Relaxed structures: Ga8NAs7

One point defect at a time was put into Ga8NAs7: Ga vacancy (site 3 of 4); N-on-As antisite (site 2 of 3). The perfect cell has 32 atoms. Its lattice was held, and the atoms relaxed.

Ga8NAs7 (R3), relaxed in MS-B86bl (VASP):
{"group": "R3", "cell": {"a": 9.605, "c": 11.902}, "sites": [["As", "3a", 0, 0, 0.1421], ["As", "9b", 0.0317, 0.2708, 0.6239], ["As", "9b", 0.0774, 0.6773, 0.042], ["Ga", "3a", 0, 0, 0.3464], ["Ga", "3a", 0, 0, 0.6714], ["Ga", "9b", 0.056, 0.2769, 0.1207], ["Ga", "9b", 0.1413, 0.6992, 0.5466], ["N", "3a", 0, 0, 0.8405]]}

Ga8NAs7 (R3), relaxed in PBEsol+D3 (SIESTA):
{"group": "R3", "cell": {"a": 9.546, "c": 11.785}, "sites": [["As", "3a", 0, 0, 0.856], ["As", "9b", 0.0112, 0.7444, 0.6247], ["As", "9b", 0.096, 0.3959, 0.0431], ["Ga", "3a", 0, 0, 0.3297], ["Ga", "3a", 0, 0, 0.6495], ["Ga", "9b", 0.0294, 0.8057, 0.1219], ["Ga", "9b", 0.1114, 0.3915, 0.5455], ["N", "3a", 0, 0, 0.1592]]}

A neutral Ga vacancy (site 3 of 4) in Ga8NAs7 (R3), 32-atom cell, relaxed in r2SCAN (VASP):
{"group": "R3", "cell": {"a": 9.578, "c": 23.658}, "sites": [["As", "3a", 0, 0, 0.3941], ["As", "3a", 0, 0, 0.9294], ["As", "9b", 0.031, 0.7626, 0.6893], ["As", "9b", 0.0366, 0.7621, 0.1875], ["As", "9b", 0.0781, 0.3937, 0.4792], ["As", "9b", 0.0816, 0.4016, 0.9838], ["Ga", "3a", 0, 0, 0.165], ["Ga", "3a", 0, 0, 0.6651], ["Ga", "3a", 0, 0, 0.8267], ["Ga", "9b", 0.0489, 0.7893, 0.437], ["Ga", "9b", 0.0515, 0.6095, 0.6079], ["Ga", "9b", 0.1379, 0.44, 0.2318], ["Ga", "9b", 0.1427, 0.4428, 0.728], ["N", "3a", 0, 0, 0.0802], ["N", "3a", 0, 0, 0.5805]]}

A neutral Ga vacancy (site 3 of 4) in Ga8NAs7 (R3), 32-atom cell, relaxed in PBEsol (VASP):
{"group": "R3", "cell": {"a": 9.531, "c": 23.558}, "sites": [["As", "3a", 0, 0, 0.3899], ["As", "3a", 0, 0, 0.9295], ["As", "9b", 0.0314, 0.763, 0.6893], ["As", "9b", 0.0356, 0.7613, 0.1868], ["As", "9b", 0.0742, 0.3937, 0.48], ["As", "9b", 0.0822, 0.4067, 0.9847], ["Ga", "3a", 0, 0, 0.1652], ["Ga", "3a", 0, 0, 0.6656], ["Ga", "3a", 0, 0, 0.8256], ["Ga", "9b", 0.0492, 0.792, 0.437], ["Ga", "9b", 0.0506, 0.6084, 0.6078], ["Ga", "9b", 0.1385, 0.4421, 0.2324], ["Ga", "9b", 0.1421, 0.4457, 0.7281], ["N", "3a", 0, 0, 0.08], ["N", "3a", 0, 0, 0.5806]]}

A neutral Ga vacancy (site 3 of 4) in Ga8NAs7 (R3), 32-atom cell, relaxed in PBEsol+D3 (SIESTA):
{"group": "R3", "cell": {"a": 9.546, "c": 23.569}, "sites": [["As", "3a", 0, 0, 0.3905], ["As", "3a", 0, 0, 0.9293], ["As", "9b", 0.0326, 0.7646, 0.6899], ["As", "9b", 0.0352, 0.7618, 0.1873], ["As", "9b", 0.0752, 0.394, 0.4796], ["As", "9b", 0.0856, 0.4095, 0.9839], ["Ga", "3a", 0, 0, 0.1655], ["Ga", "3a", 0, 0, 0.6656], ["Ga", "3a", 0, 0, 0.8251], ["Ga", "9b", 0.0469, 0.7902, 0.4375], ["Ga", "9b", 0.0516, 0.6109, 0.6082], ["Ga", "9b", 0.1364, 0.441, 0.2321], ["Ga", "9b", 0.1389, 0.4455, 0.7277], ["N", "3a", 0, 0, 0.0798], ["N", "3a", 0, 0, 0.5803]]}

A neutral N-on-As antisite (site 2 of 3) in Ga8NAs7 (R3), 32-atom cell, relaxed in r2SCAN (VASP):
{"group": "R3", "cell": {"a": 9.578, "c": 23.658}, "sites": [["As", "3a", 0, 0, 0.9251], ["As", "9b", 0.0218, 0.7504, 0.6908], ["As", "9b", 0.0384, 0.758, 0.1848], ["As", "9b", 0.078, 0.39, 0.4784], ["As", "9b", 0.0855, 0.3942, 0.9798], ["Ga", "3a", 0, 0, 0.1646], ["Ga", "3a", 0, 0, 0.3351], ["Ga", "3a", 0, 0, 0.6675], ["Ga", "3a", 0, 0, 0.8226], ["Ga", "9b", 0.0443, 0.7721, 0.9379], ["Ga", "9b", 0.0492, 0.8206, 0.4367], ["Ga", "9b", 0.1409, 0.4384, 0.231], ["Ga", "9b", 0.1476, 0.4405, 0.7283], ["N", "3a", 0, 0, 0.0798], ["N", "3a", 0, 0, 0.4199], ["N", "3a", 0, 0, 0.5825]]}

A neutral N-on-As antisite (site 2 of 3) in Ga8NAs7 (R3), 32-atom cell, relaxed in PBEsol (VASP):
{"group": "R3", "cell": {"a": 9.531, "c": 23.558}, "sites": [["As", "3a", 0, 0, 0.9251], ["As", "9b", 0.0196, 0.7492, 0.6909], ["As", "9b", 0.0383, 0.7572, 0.1836], ["As", "9b", 0.0748, 0.3912, 0.4794], ["As", "9b", 0.0841, 0.3938, 0.9801], ["Ga", "3a", 0, 0, 0.1649], ["Ga", "3a", 0, 0, 0.3343], ["Ga", "3a", 0, 0, 0.6687], ["Ga", "3a", 0, 0, 0.8213], ["Ga", "9b", 0.0427, 0.7703, 0.9372], ["Ga", "9b", 0.0517, 0.824, 0.4365], ["Ga", "9b", 0.1422, 0.4408, 0.2317], ["Ga", "9b", 0.1486, 0.4425, 0.7283], ["N", "3a", 0, 0, 0.0797], ["N", "3a", 0, 0, 0.4195], ["N", "3a", 0, 0, 0.5833]]}

A neutral N-on-As antisite (site 2 of 3) in Ga8NAs7 (R3), 32-atom cell, relaxed in PBEsol+D3 (SIESTA):
{"group": "R3", "cell": {"a": 9.546, "c": 23.569}, "sites": [["As", "3a", 0, 0, 0.9251], ["As", "9b", 0.0197, 0.7504, 0.6913], ["As", "9b", 0.0384, 0.7581, 0.184], ["As", "9b", 0.0756, 0.3921, 0.479], ["As", "9b", 0.0856, 0.3943, 0.9796], ["Ga", "3a", 0, 0, 0.165], ["Ga", "3a", 0, 0, 0.3341], ["Ga", "3a", 0, 0, 0.6689], ["Ga", "3a", 0, 0, 0.8211], ["Ga", "9b", 0.0402, 0.7683, 0.9375], ["Ga", "9b", 0.0503, 0.8224, 0.4371], ["Ga", "9b", 0.1398, 0.4402, 0.2313], ["Ga", "9b", 0.1467, 0.442, 0.7279], ["N", "3a", 0, 0, 0.0795], ["N", "3a", 0, 0, 0.4199], ["N", "3a", 0, 0, 0.5829]]}
